Monoclinic YInTe2Cl2 from first principles

The starting structure is that of InTeI (P2_1/c), with I replaced by Cl and half of the In replaced by Y in one ordered arrangement.

Method
The geometry is from PBE+D3(BJ) (VASP, 450 eV cutoff) under symmetry constraints. Values from the machine-learned potential PET-OMat-S+D3(BJ) follow a separate relaxation.

Computing times, on virtual CPUs of a shared server
Method | k-points | One run
PBE+D3(BJ) (VASP) | 4×3×4 | 3.5 min on 4 CPUs
PET-OMat-S+D3(BJ) | n/a | under 1 s on 1 CPU
One run is the wall time to compute the 12-atom cell from scratch, at fixed geometry with those k-points, plus any analysis of its bands, orbitals and charges, which differs between methods.

Spin-orbit coupling is left out of the properties listed below, though the crystal holds Te.

Structure
data_YInTe2Cl2
_symmetry_space_group_name_H-M 'Pc'
_symmetry_Int_Tables_number 7
_cell_length_a 7.368
_cell_length_b 7.973
_cell_length_c 7.686
_cell_angle_alpha 90
_cell_angle_beta 117.83
_cell_angle_gamma 90
loop_
_atom_site_label
_atom_site_fract_x
_atom_site_fract_y
_atom_site_fract_z
Cl1 0.2426 0.1707 0.4984
Cl2 0.7772 0.4201 0.4226
Y1 0.003 0.3856 0.2261
In1 0.99 0.0846 0.8402
Te1 0.7188 0.0834 0.0049
Te2 0.2684 0.3389 0.0077

Properties
Band gap (eV): PBE+D3(BJ) gives 1.61
Formation energy (eV/atom): PBE+D3(BJ) gives −1.264, PET-OMat-S+D3(BJ) gives −1.356
Volume per atom (Å³): PBE+D3(BJ) gives 33.28, PET-OMat-S+D3(BJ) gives 33.18
Bulk modulus (GPa): PET-OMat-S+D3(BJ) gives 15
Harmonic-mean hole mass (m_e): PBE+D3(BJ) gives 0.74

In PBE+D3(BJ) the gap is nearly direct; the valence edge is mainly Te p; the conduction edge is mainly Y d, In s and Te p.

Stability
At 0 K, PET-OMat-S+D3(BJ) finds no imaginary vibration at the zone centre.